Relaxed structures: Cs2SnCl6

In Cs2SnCl6, a fraction x of the Cs atoms was replaced by Rb. Every composition used one cell of 9 atoms with 2 of these sites, and the atoms and the lattice relaxed.

CsRbSnCl6 (F-43m), relaxed in r2SCAN:
{"group": "F-43m", "cell": {"a": 10.338}, "sites": [["Cl", "24f", 0, 0, 0.2372], ["Cs", "4c", 0.25, 0.25, 0.25], ["Rb", "4d", 0.25, 0.25, 0.75], ["Sn", "4a", 0, 0, 0]]}

Rb2SnCl6 (Fm-3m), relaxed in PBEsol:
{"group": "Fm-3m", "cell": {"a": 10.103}, "sites": [["Cl", "24e", 0, 0, 0.2421], ["Rb", "8c", 0.25, 0.25, 0.25], ["Sn", "4a", 0, 0, 0]]}
